Relaxed structures: In2O3

Films of In2O3 with (100) faces were cut to different thicknesses. Each has the bulk's composition, and bare surfaces. The in-plane lattice was held at the bulk's, and all atoms relaxed.

In2O3 (Pbcn), relaxed in PBEsol (Quantum ESPRESSO):
{"group": "Pbcn", "cell": {"a": 7.957, "b": 5.509, "c": 5.596}, "sites": [["In", "8d", 0.115, 0.2476, 0.5284], ["O", "4c", 0, 0.042, 0.25], ["O", "8d", 0.1505, 0.3901, 0.8956]]}

The (100) surface of In2O3 (Pbcn), 4.0 Å film, relaxed in PBEsol (Quantum ESPRESSO):
10
Lattice="5.5086 0 0 0 5.5956 0 0 0 15.3945" pbc="T T F"
O 0.582 0.717 6.448
O 4.927 3.515 6.448
In 1.26 2.655 6.933
In 4.249 5.453 6.933
O 3.009 1.399 7.697
O 2.5 4.197 7.697
In 1.26 0.142 8.461
In 4.249 2.94 8.461
O 0.582 2.081 8.946
O 4.927 4.878 8.946

The (100) surface of In2O3 (Pbcn), 8.0 Å film, relaxed in PBEsol (Quantum ESPRESSO):
20
Lattice="5.5086 0 0 0 5.5956 0 0 0 19.3732" pbc="T T F"
O 0.572 0.689 6.557
O 4.937 3.487 6.557
In 1.262 2.628 6.895
In 4.246 5.425 6.895
O 2.997 1.369 7.547
O 2.512 4.167 7.547
In 1.399 0.125 8.543
In 4.11 2.922 8.543
O 0.616 2.184 8.988
O 4.892 4.982 8.988
O 3.371 2.184 10.385
O 2.138 4.982 10.385
In 4.153 0.125 10.831
In 1.356 2.922 10.831
O 0.243 1.369 11.826
O 5.266 4.167 11.826
In 4.016 2.628 12.478
In 1.492 5.425 12.478
O 3.326 0.689 12.816
O 2.182 3.487 12.816

The (100) surface of In2O3 (Pbcn), 11.9 Å film, relaxed in PBEsol (Quantum ESPRESSO):
30
Lattice="5.5086 0 0 0 5.5956 0 0 0 23.3519" pbc="T T F"
O 0.591 0.68 6.532
O 4.917 3.478 6.532
In 1.251 2.627 6.876
In 4.257 5.425 6.876
O 3.004 1.359 7.569
O 2.504 4.157 7.569
In 1.405 0.127 8.551
In 4.104 2.925 8.551
O 0.609 2.187 8.941
O 4.899 4.985 8.941
O 3.351 2.207 10.44
O 2.157 5.005 10.44
In 4.148 0.157 10.773
In 1.361 2.955 10.773
O 0.222 1.399 11.676
O 5.287 4.197 11.676
In 4.148 2.64 12.579
In 1.361 5.438 12.579
O 3.351 0.59 12.912
O 2.157 3.388 12.912
O 0.609 0.611 14.411
O 4.899 3.409 14.411
In 1.405 2.671 14.801
In 4.104 5.468 14.801
O 3.004 1.439 15.783
O 2.504 4.236 15.783
In 1.251 0.17 16.476
In 4.257 2.968 16.476
O 0.591 2.118 16.82
O 4.917 4.915 16.82

The (100) surface of In2O3 (Pbcn), 15.9 Å film, relaxed in PBEsol (Quantum ESPRESSO):
40
Lattice="5.5086 0 0 0 5.5956 0 0 0 27.3306" pbc="T T F"
O 0.588 0.68 6.536
O 4.92 3.478 6.536
In 1.253 2.626 6.879
In 4.255 5.424 6.879
O 3.003 1.36 7.564
O 2.505 4.157 7.564
In 1.403 0.126 8.549
In 4.105 2.924 8.549
O 0.611 2.186 8.946
O 4.897 4.984 8.946
O 3.363 2.211 10.433
O 2.145 5.009 10.433
In 4.142 0.161 10.771
In 1.367 2.959 10.771
O 0.227 1.408 11.702
O 5.282 4.205 11.702
In 4.15 2.643 12.591
In 1.358 5.441 12.591
O 3.348 0.589 12.862
O 2.161 3.386 12.862
O 0.594 0.589 14.468
O 4.915 3.386 14.468
In 1.396 2.643 14.739
In 4.113 5.441 14.739
O 2.981 1.408 15.629
O 2.527 4.205 15.629
In 1.387 0.161 16.56
In 4.121 2.959 16.56
O 0.609 2.211 16.898
O 4.9 5.009 16.898
O 3.366 2.186 18.384
O 2.143 4.984 18.384
In 4.158 0.126 18.782
In 1.351 2.924 18.782
O 0.249 1.36 19.766
O 5.26 4.157 19.766
In 4.008 2.626 20.452
In 1.501 5.424 20.452
O 3.343 0.68 20.794
O 2.166 3.478 20.794
